Relaxed structures: CrP

Films of CrP with (001) faces were cut to different thicknesses. Each has the bulk's composition, and bare surfaces. The in-plane lattice was held at the bulk's, and all atoms relaxed.

CrP (Pnma), relaxed in PBE (VASP):
{"group": "Pnma", "cell": {"a": 5.33, "b": 3.06, "c": 5.94}, "sites": [["Cr", "4c", 0.0087, 0.25, 0.19], ["P", "4c", 0.1828, 0.25, 0.5647]]}

The (001) surface of CrP (Pnma), 5.9 Å film, spin-polarized, relaxed in PBE (VASP):
8
Lattice="5.3301 0 0 0 3.0604 0 0 0 18.1711" pbc="T T F"
P 1.05 0.765 6.427
Cr 2.547 2.295 7.339
Cr 0.01 2.295 7.924
P 3.751 0.765 8.623
P 1.579 2.295 9.548
Cr 5.32 0.765 10.247
Cr 2.783 0.765 10.832
P 4.28 2.295 11.744

The (001) surface of CrP (Pnma), 8.9 Å film, spin-polarized, relaxed in PBE (VASP) (doubtful):
12
Lattice="5.3301 0 0 0 3.0604 0 0 0 21.1411" pbc="T T F"
P 1.034 0.765 6.435
Cr 2.565 2.295 7.288
Cr 5.298 2.295 7.9
P 3.682 0.765 8.66
P 1.64 2.295 9.472
Cr 0.034 0.765 10.243
Cr 2.699 0.765 10.898
P 4.305 2.295 11.669
P 1.017 0.765 12.481
Cr 2.633 2.295 13.241
Cr 5.23 2.295 13.853
P 3.699 0.765 14.706

The (001) surface of CrP (Pnma), 11.9 Å film, spin-polarized, relaxed in PBE (VASP) (doubtful):
16
Lattice="5.3301 0 0 0 3.0604 0 0 0 24.1112" pbc="T T F"
P 1.033 0.765 6.438
Cr 2.561 2.295 7.286
Cr 5.301 2.295 7.903
P 3.669 0.765 8.659
P 1.653 2.295 9.477
Cr 0.03 0.765 10.218
Cr 2.716 0.765 10.909
P 4.336 2.295 11.675
P 0.994 0.765 12.436
Cr 2.614 2.295 13.202
Cr 5.3 2.295 13.893
P 3.677 0.765 14.634
P 1.661 2.295 15.453
Cr 0.029 0.765 16.208
Cr 2.769 0.765 16.825
P 4.297 2.295 17.673
